Relaxed structures: KTaO3

The crystal structure of KTaO3 was changed from Pm-3m to P4mm, Cmmm or R-3. The composition was held, and the atoms and the lattice relaxed within each structure's symmetry.

KTaO3 (Pm-3m), started as Pm-3m, relaxed in TM (VASP):
{"group": "Pm-3m", "cell": {"a": 4.003}, "sites": [["K", "1a", 0, 0, 0], ["O", "3c", 0, 0.5, 0.5], ["Ta", "1b", 0.5, 0.5, 0.5]]}

KTaO3 (Cmmm), relaxed in TM (VASP):
{"group": "Cmmm", "cell": {"a": 5.812, "b": 11.663, "c": 3.957}, "sites": [["K", "4i", 0, 0.1269, 0], ["O", "4f", 0.25, 0.25, 0.5], ["O", "4h", 0.2243, 0.5, 0.5], ["O", "4i", 0, 0.3612, 0], ["Ta", "4j", 0, 0.3683, 0.5]]}

KTaO3 (Cmmm), relaxed in LDA (SIESTA):
{"group": "Cmmm", "cell": {"a": 5.715, "b": 11.509, "c": 3.906}, "sites": [["K", "4i", 0, 0.1276, 0], ["O", "4f", 0.25, 0.25, 0.5], ["O", "4h", 0.2253, 0.5, 0.5], ["O", "4i", 0, 0.3607, 0], ["Ta", "4j", 0, 0.3685, 0.5]]}

KTaO3 (R-3), relaxed in TM (VASP):
{"group": "R-3", "cell": {"a": 5.456, "c": 17.64}, "sites": [["K", "6c", 0, 0, 0.1383], ["O", "18f", 0.0076, 0.5801, 0.9337], ["Ta", "6c", 0, 0, 0.3435]]}
